Relaxed structures: LiAuTaCl6

In LiAuTaCl6, every Cl atom was replaced by Br or I. Each began in the structure of LiAuTaCl6, and the atoms and the lattice relaxed within its symmetry.

LiAuTaI6 (R3), relaxed in rev-vdW-DF2 (VASP):
{"group": "R3", "cell": {"a": 7.246, "c": 19.781}, "sites": [["Au", "3a", 0, 0, 0.7596], ["I", "9b", 0.0084, 0.3567, 0.2557], ["I", "9b", 0.0468, 0.7033, 0.0912], ["Li", "3a", 0, 0, 0.1856], ["Ta", "3a", 0, 0, 0.5141]]}

LiAuTaBr6 (R3), held on the lattice of LiAuTaCl6, relaxed in rev-vdW-DF2 (VASP):
{"group": "R3", "cell": {"a": 6.422, "c": 17.425}, "sites": [["Au", "3a", 0, 0, 0.2474], ["Br", "9b", 0.0062, 0.3564, 0.741], ["Br", "9b", 0.0619, 0.7264, 0.5783], ["Li", "3a", 0, 0, 0.8093], ["Ta", "3a", 0, 0, 0.4852]]}
